Monoclinic V4Cr5 from first principles

V4Cr5 was built from V4Mo5 (C2/m) by replacing Mo by Cr.

How was it computed?
r2SCAN: meta-GGA DFT (VASP), gave the structure
PBEsol: plane-wave DFT (VASP), relaxed for itself
SevenNet-l3i5: machine-learned potential, relaxed for itself
vdW-DF2: plane-wave DFT (VASP), relaxed for itself

Computing times, on virtual CPUs of a shared Intel Xeon server
Method | k-points | One run
r2SCAN (VASP) | 8×8×5 | not given
r2SCAN (GPAW) | 8×8×5 | 13 min on 8 CPUs
PBEsol (VASP) | 8×8×5 | not given
vdW-DF2 (VASP) | 8×8×5 | not given
SevenNet-l3i5 | n/a | 1.2 s on 1 CPU
One run is the wall time to compute the 9-atom cell from scratch, at fixed geometry with those k-points, plus any analysis of its bands, orbitals and charges, which differs between methods.

The properties listed below are for a state with no moment on Cr. vdW-DF2 is the second nonlocal van der Waals functional, made for molecules. The density of states is a broadened average over interpolated bands, and can be 20% or more from the value at the Fermi level itself. A review of the runs doubts the formation energy from r2SCAN (VASP), as the reference from which the result counts may be unsound.

What does the calculation predict?
Property | Method and value
Formation energy (eV/atom) | r2SCAN gives 0.063, PBEsol gives −0.088, SevenNet-l3i5 gives −0.129, vdW-DF2 gives −0.080
Volume per atom (Å³) | r2SCAN gives 12.03, PBEsol gives 11.82, SevenNet-l3i5 gives 12.31, vdW-DF2 gives 12.86
Bulk modulus (GPa) | SevenNet-l3i5 gives 237
Density of states within 0.4 eV of E_F (states/eV per atom) | r2SCAN gives 0.74, PBEsol gives 0.78, vdW-DF2 gives 0.89

It has no band gap in r2SCAN, and the states at the Fermi level are mainly Cr d and V d.

What is known of its stability?
At 0 K, SevenNet-l3i5 finds no imaginary vibration in a supercell of 72 atoms. In r2SCAN it is unstable against its elements.

Where are the atoms?
The crystal is monoclinic, C2/m (No. 12), with a = 8.841 Å, b = 4.025 Å, c = 7.494 Å, β = 125.7°. Its sites are V 4i (0.006, 0, 0.332), 4i (0.664, 0, 0.221); Cr 2a (0, 0, 0), 4i (0.338, 0, 0.443), 4i (0.326, 0, 0.108).